Relaxed structures: YScN2

In YScN2, every Y atom was replaced by Al, Ga, In or Lu. Each began in the structure of YScN2, and the atoms and the lattice relaxed within its symmetry.

LuScN2 (P4/mmm), relaxed in PBE (Quantum ESPRESSO):
{"group": "P4/mmm", "cell": {"a": 3.275, "c": 4.623}, "sites": [["Lu", "1d", 0.5, 0.5, 0.5], ["N", "1b", 0, 0, 0.5], ["N", "1c", 0.5, 0.5, 0], ["Sc", "1a", 0, 0, 0]]}

InScN2 (P4/mmm), held on the lattice of YScN2, relaxed in PBE (Quantum ESPRESSO):
{"group": "P4/mmm", "cell": {"a": 3.348, "c": 4.72}, "sites": [["In", "1d", 0.5, 0.5, 0.5], ["N", "1b", 0, 0, 0.5], ["N", "1c", 0.5, 0.5, 0], ["Sc", "1a", 0, 0, 0]]}
